Relaxed structures: Zr2Mo5CrN8

Biaxial strain was applied to Zr2Mo5CrN8 in the (001) plane. Positive strain is tensile. Indices refer to the conventional cell of the ordered crystal (P2/m). The atoms and the rest of the lattice relaxed, so that the only stress is the imposed one.

Zr2Mo5CrN8 (P2/m), +1.2% biaxial strain in the (001) plane, relaxed in PBEsol (VASP):
{"group": "P2/m", "cell": {"a": 5.014, "b": 2.915, "c": 11.231, "beta": 90.12}, "sites": [["Cr", "1e", 0.5, 0.5, 0], ["Mo", "1a", 0, 0, 0], ["Mo", "1c", 0, 0, 0.5], ["Mo", "1h", 0.5, 0.5, 0.5], ["Mo", "2n", 0.4993, 0.5, 0.7554], ["N", "2m", 0.3414, 0, 0.6244], ["N", "2m", 0.3434, 0, 0.1155], ["N", "2n", 0.1715, 0.5, 0.3783], ["N", "2n", 0.1811, 0.5, 0.8845], ["Zr", "2m", 0.0016, 0, 0.2476]]}

Zr2Mo5CrN8 (P2/m), +2.4% biaxial strain in the (001) plane, spin-polarized, relaxed in PBEsol (VASP):
{"group": "P2/m", "cell": {"a": 5.074, "b": 2.95, "c": 11.163, "beta": 90.08}, "sites": [["Cr", "1e", 0.5, 0.5, 0], ["Mo", "1a", 0, 0, 0], ["Mo", "1c", 0, 0, 0.5], ["Mo", "1h", 0.5, 0.5, 0.5], ["Mo", "2n", 0.4985, 0.5, 0.7553], ["N", "2m", 0.3415, 0, 0.6244], ["N", "2m", 0.3441, 0, 0.115], ["N", "2n", 0.1723, 0.5, 0.3781], ["N", "2n", 0.18, 0.5, 0.8845], ["Zr", "2m", 0.0011, 0, 0.2477]]}

Zr2Mo5CrN8 (P2/m), +3.6% biaxial strain in the (001) plane, spin-polarized, relaxed in PBEsol (VASP):
{"group": "P2/m", "cell": {"a": 5.133, "b": 2.984, "c": 11.094, "beta": 90.08}, "sites": [["Cr", "1e", 0.5, 0.5, 0], ["Mo", "1a", 0, 0, 0], ["Mo", "1c", 0, 0, 0.5], ["Mo", "1h", 0.5, 0.5, 0.5], ["Mo", "2n", 0.498, 0.5, 0.7555], ["N", "2m", 0.3417, 0, 0.6244], ["N", "2m", 0.3441, 0, 0.1152], ["N", "2n", 0.1729, 0.5, 0.3779], ["N", "2n", 0.1798, 0.5, 0.8844], ["Zr", "2m", 0.001, 0, 0.2477]]}

Zr2Mo5CrN8 (P2/m), +3.6% biaxial strain in the (001) plane, other dimensions held, spin-polarized, relaxed in PBEsol (VASP):
{"group": "P2/m", "cell": {"a": 5.133, "b": 2.984, "c": 11.297, "beta": 90.11}, "sites": [["Cr", "1e", 0.5, 0.5, 0], ["Mo", "1a", 0, 0, 0], ["Mo", "1c", 0, 0, 0.5], ["Mo", "1h", 0.5, 0.5, 0.5], ["Mo", "2n", 0.4981, 0.5, 0.7553], ["N", "2m", 0.3412, 0, 0.6241], ["N", "2m", 0.343, 0, 0.1155], ["N", "2n", 0.1721, 0.5, 0.3783], ["N", "2n", 0.1788, 0.5, 0.8844], ["Zr", "2m", 0.0008, 0, 0.2479]]}
